Relaxed structures: GeSc2SeTe3

A uniaxial stress strained GeSc2SeTe3 along [001]. Positive strain is tensile. Indices refer to the conventional cell of the ordered crystal (Imm2). On the tetragonal axes of the simpler crystal in which Se and Te aren't told apart, [001] is of the type <001>. The atoms and the rest of the lattice relaxed, so that the only stress is the imposed one.

GeSc2SeTe3 (Imm2), -1.5% uniaxial strain along [001], relaxed in PBEsol (GPAW):
{"group": "Imm2", "cell": {"a": 5.707, "b": 5.73, "c": 11.284}, "sites": [["Ge", "2a", 0, 0, 0.9996], ["Sc", "2a", 0, 0, 0.5], ["Sc", "2b", 0, 0.5, 0.7586], ["Se", "2b", 0, 0.5, 0.9943], ["Te", "2a", 0, 0, 0.2514], ["Te", "2a", 0, 0, 0.7471], ["Te", "2b", 0, 0.5, 0.4989]]}

GeSc2SeTe3 (Imm2), +1.5% uniaxial strain along [001], relaxed in PBEsol (GPAW):
{"group": "Imm2", "cell": {"a": 5.693, "b": 5.717, "c": 11.628}, "sites": [["Ge", "2a", 0, 0, 0.9946], ["Sc", "2a", 0, 0, 0.4984], ["Sc", "2b", 0, 0.5, 0.7605], ["Se", "2b", 0, 0.5, 0.9911], ["Te", "2a", 0, 0, 0.2532], ["Te", "2a", 0, 0, 0.7461], ["Te", "2b", 0, 0.5, 0.5061]]}

GeSc2SeTe3 (Imm2), +3% uniaxial strain along [001], relaxed in PBEsol (GPAW):
{"group": "Imm2", "cell": {"a": 5.677, "b": 5.716, "c": 11.8}, "sites": [["Ge", "2a", 0, 0, 0.984], ["Sc", "2a", 0, 0, 0.4962], ["Sc", "2b", 0, 0.5, 0.7637], ["Se", "2b", 0, 0.5, 0.991], ["Te", "2a", 0, 0, 0.257], ["Te", "2a", 0, 0, 0.7457], ["Te", "2b", 0, 0.5, 0.5125]]}

GeSc2SeTe3 (Imm2), +3% uniaxial strain along [001], other dimensions held, relaxed in PBEsol (GPAW):
{"group": "Imm2", "cell": {"a": 5.701, "b": 5.723, "c": 11.8}, "sites": [["Ge", "2a", 0, 0, 0.9845], ["Sc", "2a", 0, 0, 0.4962], ["Sc", "2b", 0, 0.5, 0.7635], ["Se", "2b", 0, 0.5, 0.9908], ["Te", "2a", 0, 0, 0.257], ["Te", "2a", 0, 0, 0.7458], ["Te", "2b", 0, 0.5, 0.5123]]}
